Relaxed structures: Fe2STe

In Fe2STe, every Fe atom was replaced by Mg or Ni. Each began in the structure of Fe2STe, and the atoms and the lattice relaxed within its symmetry.

Mg2STe (P-6m2), relaxed in PBE (VASP):
{"group": "P-6m2", "cell": {"a": 3.943, "c": 6.611}, "sites": [["Mg", "2g", 0, 0, 0.2696], ["S", "1f", "2/3", "1/3", 0.5], ["Te", "1c", "1/3", "2/3", 0]]}

Mg2STe (P-6m2), held on the lattice of Fe2STe, relaxed in PBE (VASP):
{"group": "P-6m2", "cell": {"a": 3.788, "c": 5.374}, "sites": [["Mg", "2g", 0, 0, 0.2668], ["S", "1f", "2/3", "1/3", 0.5], ["Te", "1c", "1/3", "2/3", 0]]}
